Relaxed structures: CsLiSeO4

Films of CsLiSeO4 with (110) faces were cut to different thicknesses. Each has the bulk's composition, and bare surfaces. Indices refer to the conventional cell of the ordered crystal (F-43m). The in-plane lattice was held at the bulk's, and all atoms relaxed.

The (110) surface of CsLiSeO4 (F-43m), 5.8 Å film, relaxed in HSE06:
14
Lattice="8.1562 0 0 0 5.7673 0 0 0 18.5686" pbc="T T F"
Cs 4.321 2.884 7.255
O 1.388 2.884 7.946
O 7.183 1.572 8.209
O 7.183 4.195 8.209
O 4.306 0 8.321
Se 8.058 2.884 8.625
Li 6.302 0 8.679
Se 3.98 0 9.943
Li 2.224 2.884 9.89
O 0.228 2.884 10.248
O 3.105 1.311 10.36
O 3.105 4.456 10.36
O 5.467 0 10.623
Cs 0.243 0 11.313

The (110) surface of CsLiSeO4 (F-43m), 5.8 Å film, relaxed in PBEsol:
14
Lattice="8.1447 0 0 0 5.7591 0 0 0 18.5686" pbc="T T F"
Cs 4.335 2.88 7.363
O 1.417 2.88 7.953
O 7.165 1.556 8.18
O 7.165 4.203 8.18
O 4.285 0 8.305
Se 8.047 2.88 8.616
Li 6.275 0 8.676
Li 2.202 2.88 9.893
Se 3.974 0 9.953
O 0.212 2.88 10.263
O 3.093 1.323 10.389
O 3.093 4.436 10.389
O 5.489 0 10.616
Cs 0.262 0 11.205

The (110) surface of CsLiSeO4 (F-43m), 5.8 Å film, relaxed in r2SCAN:
14
Lattice="8.1355 0 0 0 5.7527 0 0 0 18.5686" pbc="T T F"
Cs 4.327 2.876 7.289
O 1.398 2.876 7.954
O 7.159 1.559 8.206
O 7.159 4.194 8.206
O 4.288 0 8.306
Se 8.036 2.876 8.63
Li 6.277 0 8.688
Se 3.968 0 9.939
Li 2.209 2.876 9.88
O 0.22 2.876 10.263
O 3.091 1.317 10.363
O 3.091 4.435 10.363
O 5.466 0 10.614
Cs 0.26 0 11.28

The (110) surface of CsLiSeO4 (F-43m), 5.8 Å film, relaxed in r2SCAN+rVV10:
14
Lattice="8.089 0 0 0 5.7198 0 0 0 18.5686" pbc="T T F"
Cs 4.309 2.86 7.302
O 1.404 2.86 7.961
O 7.117 1.544 8.189
O 7.117 4.176 8.189
O 4.25 0 8.311
Se 7.989 2.86 8.622
Li 6.236 0 8.688
Se 3.945 0 9.946
Li 2.191 2.86 9.88
O 0.206 2.86 10.257
O 3.073 1.316 10.38
O 3.073 4.403 10.38
O 5.449 0 10.608
Cs 0.264 0 11.266

The (110) surface of CsLiSeO4 (F-43m), 8.6 Å film, relaxed in HSE06:
21
Lattice="8.1562 0 0 0 5.7673 0 0 0 21.4481" pbc="T T F"
O 1.107 2.884 6.662
O 7.15 1.587 7.776
Se 8.148 2.884 7.829
O 7.15 4.18 7.776
Cs 3.967 2.884 7.851
Li 6.417 0 8.089
O 0.753 2.884 9.286
O 4.991 0 9.373
Cs 0.12 0 10.724
Se 4.068 0 10.724
O 3.132 1.336 10.724
Li 1.94 2.884 10.724
O 3.132 4.432 10.724
O 4.991 0 12.075
O 0.753 2.884 12.162
Li 6.417 0 13.359
Cs 3.967 2.884 13.597
Se 8.148 2.884 13.62
O 7.15 1.587 13.672
O 7.15 4.18 13.672
O 1.107 2.884 14.786

The (110) surface of CsLiSeO4 (F-43m), 8.6 Å film, relaxed in PBEsol:
21
Lattice="8.1447 0 0 0 5.7591 0 0 0 21.4481" pbc="T T F"
O 1.196 2.88 6.72
O 7.129 1.576 7.712
O 7.129 4.183 7.712
Se 8.142 2.88 7.826
Cs 4.012 2.88 7.936
Li 6.404 0 8.058
O 4.991 0 9.357
O 0.664 2.88 9.35
Cs 0.099 0 10.724
Se 4.058 0 10.724
O 3.114 1.352 10.724
Li 1.91 2.88 10.724
O 3.114 4.407 10.724
O 4.991 0 12.091
O 0.664 2.88 12.098
Li 6.404 0 13.39
Cs 4.012 2.88 13.512
Se 8.142 2.88 13.622
O 7.129 1.576 13.736
O 7.129 4.183 13.736
O 1.196 2.88 14.729

The (110) surface of CsLiSeO4 (F-43m), 8.6 Å film, relaxed in r2SCAN:
21
Lattice="8.1355 0 0 0 5.7527 0 0 0 21.4481" pbc="T T F"
O 1.109 2.876 6.65
O 7.129 1.577 7.791
Se 0.001 2.876 7.831
O 7.129 4.175 7.791
Cs 3.966 2.876 7.912
Li 6.379 0 8.069
O 0.774 2.876 9.291
O 4.982 0 9.366
Cs 0.088 0 10.724
Se 4.055 0 10.724
O 3.117 1.343 10.724
Li 1.939 2.876 10.724
O 3.117 4.409 10.724
O 4.982 0 12.082
O 0.774 2.876 12.158
Li 6.379 0 13.379
Cs 3.966 2.876 13.536
Se 0.001 2.876 13.617
O 7.129 1.577 13.657
O 7.129 4.175 13.657
O 1.109 2.876 14.799

The (110) surface of CsLiSeO4 (F-43m), 8.6 Å film, relaxed in r2SCAN+rVV10:
21
Lattice="8.089 0 0 0 5.7198 0 0 0 21.4481" pbc="T T F"
O 1.133 2.86 6.672
O 7.087 1.564 7.78
Se 0.006 2.86 7.835
O 7.087 4.156 7.78
Cs 3.96 2.86 7.949
Li 6.328 0 8.054
O 0.752 2.86 9.308
O 4.958 0 9.368
Cs 0.063 0 10.724
Se 4.03 0 10.724
O 3.094 1.343 10.724
Li 1.919 2.86 10.724
O 3.094 4.377 10.724
O 4.958 0 12.08
O 0.752 2.86 12.14
Li 6.328 0 13.395
Cs 3.96 2.86 13.499
Se 0.006 2.86 13.613
O 7.087 1.564 13.668
O 7.087 4.156 13.668
O 1.133 2.86 14.776

The (110) surface of CsLiSeO4 (F-43m), 11.5 Å film, relaxed in HSE06:
28
Lattice="8.1562 0 0 0 5.7673 0 0 0 24.3277" pbc="T T F"
O 1.189 2.884 7.211
Cs 4.063 2.884 7.818
O 7.136 1.584 8.063
O 7.136 4.184 8.063
Li 6.353 0 8.241
Se 8.108 2.884 8.246
O 4.612 0 8.981
O 0.502 2.884 9.799
Se 4.079 0 10.533
O 3.169 1.336 10.764
O 3.169 4.431 10.764
Li 2.007 2.884 10.92
Cs 0.221 0 10.95
O 5.349 0 11.557
O 1.271 2.884 12.771
Li 6.085 0 13.408
Cs 4.299 2.884 13.377
O 7.247 1.548 13.564
O 7.247 4.22 13.564
Se 0.001 2.884 13.794
O 4.58 0 14.529
O 0.533 2.884 15.346
Se 4.03 0 16.081
Li 2.275 2.884 16.087
O 3.058 1.3 16.265
O 3.058 4.467 16.265
Cs 8.141 0 16.51
O 5.268 0 17.117

The (110) surface of CsLiSeO4 (F-43m), 11.5 Å film, relaxed in PBEsol:
28
Lattice="8.1447 0 0 0 5.7591 0 0 0 24.3277" pbc="T T F"
O 1.247 2.88 7.374
Cs 4.093 2.88 7.936
O 7.116 1.57 8.134
O 7.116 4.189 8.134
Li 6.316 0 8.296
Se 8.094 2.88 8.362
O 4.535 0 8.933
O 0.428 2.88 9.962
Se 4.072 0 10.528
O 3.166 1.353 10.8
O 3.166 4.406 10.8
Cs 0.257 0 10.973
Li 1.997 2.88 10.98
O 5.411 0 11.492
O 1.339 2.88 12.836
Li 6.069 0 13.348
Cs 4.33 2.88 13.354
O 7.238 1.527 13.528
O 7.238 4.232 13.528
Se 0 2.88 13.799
O 4.5 0 14.366
O 0.462 2.88 15.395
Se 4.022 0 15.965
Li 2.243 2.88 16.031
O 3.044 1.309 16.194
O 3.044 4.45 16.194
Cs 0.021 0 16.392
O 5.319 0 16.953

The (110) surface of CsLiSeO4 (F-43m), 11.5 Å film, relaxed in r2SCAN:
28
Lattice="8.1355 0 0 0 5.7527 0 0 0 24.3277" pbc="T T F"
O 1.157 2.876 7.196
Cs 4.026 2.876 7.913
O 7.101 1.573 8.13
O 7.101 4.18 8.13
Li 6.3 0 8.236
Se 8.086 2.876 8.278
O 4.566 0 8.974
O 0.55 2.876 9.82
Se 4.077 0 10.548
O 3.171 1.344 10.8
O 3.171 4.409 10.8
Cs 0.24 0 10.918
Li 2.023 2.876 10.963
O 5.379 0 11.542
O 1.311 2.876 12.785
Li 6.091 0 13.364
Cs 4.308 2.876 13.41
O 7.239 1.533 13.528
O 7.239 4.22 13.528
Se 0.009 2.876 13.779
O 4.618 0 14.508
O 0.498 2.876 15.354
Se 4.018 0 16.05
Li 2.232 2.876 16.092
O 3.033 1.304 16.197
O 3.033 4.449 16.197
Cs 8.094 0 16.414
O 5.225 0 17.131

The (110) surface of CsLiSeO4 (F-43m), 11.5 Å film, relaxed in r2SCAN+rVV10:
28
Lattice="8.089 0 0 0 5.7198 0 0 0 24.3277" pbc="T T F"
O 1.154 2.86 7.267
Cs 4.007 2.86 7.97
O 7.05 1.558 8.198
O 7.05 4.162 8.198
Li 6.239 0 8.261
Se 8.035 2.86 8.346
O 4.499 0 8.963
O 0.538 2.86 9.89
Se 4.057 0 10.552
O 3.161 1.344 10.827
O 3.161 4.376 10.827
Cs 0.264 0 10.935
Li 2.02 2.86 11.004
O 5.388 0 11.506
O 1.343 2.86 12.822
Li 6.064 0 13.323
Cs 4.309 2.86 13.393
O 7.206 1.516 13.501
O 7.206 4.204 13.501
Se 0.013 2.86 13.776
O 4.583 0 14.438
O 0.454 2.86 15.364
Se 3.99 0 15.982
O 3.006 1.302 16.13
Li 2.194 2.86 16.067
O 3.006 4.418 16.13
Cs 8.051 0 16.357
O 5.198 0 17.061

The (110) surface of CsLiSeO4 (F-43m), 14.4 Å film, relaxed in HSE06:
35
Lattice="8.1562 0 0 0 5.7673 0 0 0 27.2073" pbc="T T F"
O 1.265 2.884 6.941
O 7.164 1.587 7.695
O 7.164 4.181 7.695
Cs 4.129 2.884 7.788
Se 8.136 2.884 7.918
Li 6.451 0 8.066
O 4.962 0 9.256
O 0.471 2.884 9.49
Se 4.062 0 10.626
O 3.125 1.335 10.638
O 3.125 4.432 10.638
Li 1.955 2.884 10.654
Cs 0.04 0 10.828
O 5.031 0 11.944
O 0.979 2.884 12.294
Li 6.08 0 13.604
O 7.223 1.552 13.604
Se 0.014 2.884 13.604
Cs 4.036 2.884 13.604
O 7.223 4.215 13.604
O 0.979 2.884 14.914
O 5.031 0 15.263
Cs 0.04 0 16.38
Se 4.062 0 16.581
O 3.125 1.335 16.569
Li 1.955 2.884 16.553
O 3.125 4.432 16.569
O 0.471 2.884 17.717
O 4.962 0 17.951
Li 6.451 0 19.141
Se 8.136 2.884 19.289
Cs 4.129 2.884 19.419
O 7.164 1.587 19.512
O 7.164 4.181 19.512
O 1.265 2.884 20.266

The (110) surface of CsLiSeO4 (F-43m), 14.4 Å film, relaxed in PBEsol:
35
Lattice="8.1447 0 0 0 5.7591 0 0 0 27.2073" pbc="T T F"
O 1.378 2.88 7.117
O 7.169 1.574 7.649
O 7.169 4.185 7.649
Cs 4.217 2.88 7.902
Se 8.131 2.88 7.971
Li 6.463 0 8.067
O 4.99 0 9.266
O 0.323 2.88 9.607
Se 4.043 0 10.626
O 3.097 1.351 10.614
Li 1.913 2.88 10.626
O 3.097 4.408 10.614
Cs 0.023 0 10.867
O 4.989 0 11.982
O 1.007 2.88 12.288
Li 6.049 0 13.604
O 7.209 1.532 13.604
Se 0.021 2.88 13.604
Cs 3.99 2.88 13.604
O 7.209 4.227 13.604
O 1.007 2.88 14.92
O 4.989 0 15.226
Cs 0.023 0 16.34
Se 4.043 0 16.581
O 3.097 1.351 16.594
Li 1.913 2.88 16.581
O 3.097 4.408 16.594
O 0.323 2.88 17.6
O 4.99 0 17.941
Li 6.463 0 19.14
Se 8.131 2.88 19.237
Cs 4.217 2.88 19.306
O 7.169 1.574 19.558
O 7.169 4.185 19.558
O 1.378 2.88 20.09

The (110) surface of CsLiSeO4 (F-43m), 14.4 Å film, relaxed in r2SCAN:
35
Lattice="8.1355 0 0 0 5.7527 0 0 0 27.2073" pbc="T T F"
O 1.286 2.876 6.962
O 7.147 1.575 7.706
O 7.147 4.177 7.706
Cs 4.14 2.876 7.875
Se 8.124 2.876 7.934
Li 6.417 0 8.059
O 4.961 0 9.273
O 0.465 2.876 9.521
Se 4.05 0 10.644
O 3.11 1.342 10.651
Li 1.948 2.876 10.668
O 3.11 4.41 10.651
Cs 0.022 0 10.819
O 5.017 0 11.971
O 0.981 2.876 12.289
Li 6.064 0 13.604
O 7.194 1.539 13.604
Se 0.011 2.876 13.604
Cs 4.028 2.876 13.604
O 7.194 4.213 13.604
O 0.981 2.876 14.919
O 5.017 0 15.236
Cs 0.022 0 16.388
Li 1.948 2.876 16.539
Se 4.05 0 16.563
O 3.11 1.342 16.556
O 3.11 4.41 16.556
O 0.465 2.876 17.686
O 4.961 0 17.934
Li 6.417 0 19.148
Cs 4.14 2.876 19.332
Se 8.124 2.876 19.273
O 7.147 1.575 19.502
O 7.147 4.177 19.502
O 1.286 2.876 20.245

The (110) surface of CsLiSeO4 (F-43m), 14.4 Å film, relaxed in r2SCAN+rVV10:
35
Lattice="8.089 0 0 0 5.7198 0 0 0 27.2073" pbc="T T F"
O 1.335 2.86 7.055
O 7.119 1.56 7.695
O 7.119 4.16 7.695
Cs 4.161 2.86 7.933
Se 8.085 2.86 7.967
Li 6.383 0 8.068
O 4.959 0 9.306
O 0.398 2.86 9.575
O 3.081 1.342 10.646
O 3.081 4.378 10.646
Se 4.019 0 10.657
Li 1.918 2.86 10.666
Cs 0.004 0 10.843
O 4.962 0 12
O 0.984 2.86 12.292
Li 6.016 0 13.604
O 7.147 1.524 13.604
Se 0.011 2.86 13.604
Cs 3.994 2.86 13.604
O 7.147 4.196 13.604
O 0.984 2.86 14.915
O 4.962 0 15.207
Cs 0.004 0 16.365
Li 1.918 2.86 16.541
Se 4.019 0 16.55
O 3.081 1.342 16.561
O 3.081 4.378 16.561
O 0.398 2.86 17.632
O 4.959 0 17.901
Li 6.383 0 19.139
Se 8.085 2.86 19.24
Cs 4.161 2.86 19.274
O 7.119 1.56 19.512
O 7.119 4.16 19.512
O 1.335 2.86 20.152
